Computed properties of AgBeP (P4/nmm)

This crystal was derived from LiBeP (P4/nmm) by replacing Li by Ag.

VASP relaxed the cell in PBE, with PBE PAW potentials (Be, P, Ag), a 520 eV cutoff, Gaussian smearing of 0.1 eV. A copy was also relaxed with the machine-learned potential PET-OMat-S.

Computing times, on virtual CPUs of a shared server
Method | k-points | One run
PBE (VASP) | 10×10×6 | 2.2 min on 1 CPU
PET-OMat-S | n/a | under 1 s on 1 CPU
One run is the wall time to compute the 6-atom cell from scratch, at fixed geometry with those k-points, plus any analysis of its bands, orbitals and charges, which differs between methods.

A machine-learned potential finds that this structure, once disturbed, distorts and gains at least 25 meV per atom. The formation energy's elemental references include orthorhombic P.

The crystal is tetragonal (P4/nmm). Its primitive cell in JSON:
{"lattice_angstrom": [[3.7012, 0.0, 0.0], [0.0, 3.7012, 0.0], [0.0, 0.0, 6.4157]], "species": ["Ag", "Ag", "Be", "Be", "P", "P"], "fractional": [[0.5, 0.0, 0.4041], [0.0, 0.5, 0.5959], [0.5, 0.5, 0.0], [0.0, 0.0, 0.0], [0.5, 0.0, 0.8053], [0.0, 0.5, 0.1947]]}

Be has 4 P at 2.23 Å.

Formation energy (eV/atom): PBE gives −0.032, PET-OMat-S gives −0.059
Volume per atom (Å³): PBE gives 14.65, PET-OMat-S gives 14.57
Highest TO phonon at Γ (cm⁻¹): PBE gives 542, PET-OMat-S gives 543

It has no band gap in PBE.

At 0 K, PBE finds it unstable against strain.